Relaxed structures: Ge3Si3N8

In Ge3Si3N8, one Ge atom in 6 (6-fold site) was replaced by B, Al or Sb. All runs used one cell of 28 atoms, in which the atoms and the lattice relaxed.

B substituting for Ge (6-fold site) in Ge3Si3N8 (Imm2), 1 in 6, spin-polarized, relaxed in r2SCAN (VASP):
28
Lattice="-5.6071 0 0 0 -5.6135 0.0644 0 -0.0911 7.9796" pbc="T T T"
N -2.804 -4.265 0.911
N 0 -4.314 1.011
N -2.804 -1.285 0.994
N 0 -1.183 1.013
Si -4.171 -5.509 1.086
Si -1.436 -5.509 1.086
Ge 0 -2.765 2.026
Ge -2.804 -1.628 2.883
N -4.066 -5.538 3.035
N -1.541 -5.538 3.035
N -4.186 -2.805 3.135
N -1.421 -2.805 3.135
B -2.804 -4.9 3.573
Si 0 -5.616 4.038
N -2.804 -4.239 4.893
Si -4.208 -2.866 4.947
Si -1.399 -2.866 4.947
N -2.804 -1.653 4.946
N 0 -4.144 5.028
N 0 -1.5 4.989
Ge -2.804 -0.128 6.027
N -4.237 -2.868 6.882
N -1.37 -2.868 6.882
Ge 0 -4.263 7.013
Ge 0 -1.461 7.009
N -4.286 -5.676 7.167
N -1.321 -5.676 7.167
Si -2.804 -2.885 7.941

B substituting for Ge (6-fold site) in Ge3Si3N8 (Imm2), 1 in 6, spin-polarized, relaxed in PBEsol (VASP):
28
Lattice="-5.6107 0 0 0 -5.6146 0.0645 0 -0.0911 7.9848" pbc="T T T"
N -2.805 -4.266 0.914
N 0 -4.315 1.012
N -2.805 -1.283 0.995
N 0 -1.184 1.021
Si -4.172 -5.512 1.09
Si -1.438 -5.512 1.09
Ge 0 -2.768 2.033
Ge -2.805 -1.623 2.892
N -4.067 -5.533 3.033
N -1.544 -5.533 3.033
N -4.18 -2.821 3.137
N -1.43 -2.821 3.137
B -2.805 -4.866 3.556
Si 0 -5.619 4.034
N -2.805 -4.235 4.9
N -2.805 -1.649 4.947
N 0 -4.147 5.032
Si -4.21 -2.87 4.954
Si -1.401 -2.87 4.954
N 0 -1.504 4.986
Ge -2.805 -0.124 6.028
N -4.24 -2.869 6.884
N -1.37 -2.869 6.884
Ge 0 -4.268 7.018
Ge 0 -1.465 7.016
N -4.287 -5.679 7.174
N -1.324 -5.679 7.174
Si -2.805 -2.885 7.949

Al substituting for Ge (6-fold site) in Ge3Si3N8 (Imm2), 1 in 6, relaxed in r2SCAN (VASP):
28
Lattice="-5.6507 0 0 0 -5.5997 0.0098 0 -0.0138 7.9904" pbc="T T T"
Si -4.233 -5.58 1.023
Si -1.418 -5.58 1.023
N -2.825 -4.285 1.009
N 0 -4.331 0.967
N -2.825 -1.305 1.009
N 0 -1.255 0.955
Ge 0 -2.786 2.035
N -4.219 -5.602 2.917
N -1.432 -5.602 2.917
Al -2.825 -4.209 3.001
Ge -2.825 -1.406 2.997
N -4.17 -2.81 3.127
N -1.48 -2.81 3.127
Si 0 -0.021 3.959
N -2.825 -4.075 4.962
N 0 -4.126 5.01
Si -4.23 -2.83 4.981
Si -1.42 -2.83 4.981
N -2.825 -1.556 4.956
N 0 -1.502 5.012
Ge -2.825 -5.6 6.013
N -4.265 -2.811 6.907
N -1.386 -2.811 6.907
Ge 0 -4.21 6.999
Ge 0 -1.412 6.992
N -4.309 -0.012 7.12
N -1.342 -0.012 7.12
Si -2.825 -2.826 7.985

Al substituting for Ge (6-fold site) in Ge3Si3N8 (Imm2), 1 in 6, relaxed in PBEsol (VASP):
28
Lattice="-5.6581 0 0 0 -5.6039 0.0108 0 -0.0153 8.0029" pbc="T T T"
Si -4.238 -5.585 1.025
Si -1.42 -5.585 1.025
N -2.829 -4.289 1.01
N 0 -4.333 0.97
N -2.829 -1.305 1.01
N 0 -1.256 0.957
Ge 0 -2.787 2.038
N -4.225 -5.608 2.921
N -1.433 -5.608 2.921
Al -2.829 -4.213 3.006
Ge -2.829 -1.408 3.003
N -4.177 -2.812 3.132
N -1.481 -2.812 3.132
Si 0 -0.023 3.967
N -2.829 -4.08 4.972
N 0 -4.13 5.018
Si -4.237 -2.833 4.99
Si -1.421 -2.833 4.99
N -2.829 -1.558 4.965
N 0 -1.506 5.021
Ge -2.829 -5.605 6.024
N -4.27 -2.814 6.915
N -1.388 -2.814 6.915
Ge 0 -4.214 7.011
Ge 0 -1.414 7.003
N -4.313 -0.013 7.132
N -1.345 -0.013 7.132
Si -2.829 -2.829 7.998

Sb substituting for Ge (6-fold site) in Ge3Si3N8 (Imm2), 1 in 6, relaxed in r2SCAN (VASP):
28
Lattice="-5.6855 0 0 0 -5.7477 -0.0213 0 0.0301 8.061" pbc="T T T"
N -2.843 -4.419 0.919
N 0 -4.476 0.951
N -2.843 -1.341 1.003
N 0 -1.29 0.95
Si -4.285 -0.031 0.964
Si -1.401 -0.031 0.964
Ge 0 -2.861 1.995
N -4.278 -0.043 2.925
N -1.408 -0.043 2.925
Sb -2.843 -4.301 3.007
Ge -2.843 -1.428 3.02
N -4.233 -2.803 3.157
N -1.453 -2.803 3.157
Si 0 -0.002 4.025
N 0 -4.192 5.028
N -2.843 -1.563 4.998
N -2.843 -4.112 5.066
Si -4.273 -2.821 5.066
Si -1.413 -2.821 5.066
N 0 -1.508 5.058
Ge -2.843 0.012 6.095
Ge 0 -4.288 7.035
N -4.301 -2.838 6.956
N -1.385 -2.838 6.956
Ge 0 -1.408 7.047
N -4.348 0.022 7.175
N -1.338 0.022 7.175
Si -2.843 -2.836 7.986

Sb substituting for Ge (6-fold site) in Ge3Si3N8 (Imm2), 1 in 6, relaxed in PBEsol (VASP):
28
Lattice="-5.6903 0 0 0 -5.7532 -0.0213 0 0.03 8.0694" pbc="T T T"
N -2.845 -4.428 0.915
N 0 -4.479 0.955
N -2.845 -1.342 1.003
N 0 -1.293 0.952
Si -4.287 -0.031 0.968
Si -1.404 -0.031 0.968
Ge 0 -2.864 1.995
N -4.284 -0.047 2.923
N -1.406 -0.047 2.923
Sb -2.845 -4.306 3.01
Ge -2.845 -1.429 3.023
N -4.24 -2.802 3.163
N -1.45 -2.802 3.163
Si 0 0 4.034
N 0 -4.194 5.03
N -2.845 -1.563 5.004
N -2.845 -4.114 5.078
Si -4.278 -2.824 5.072
Si -1.412 -2.824 5.072
N 0 -1.51 5.063
Ge -2.845 0.011 6.102
Ge 0 -4.291 7.043
N -4.306 -2.841 6.962
N -1.384 -2.841 6.962
Ge 0 -1.409 7.055
N -4.352 0.021 7.182
N -1.339 0.021 7.182
Si -2.845 -2.837 7.996
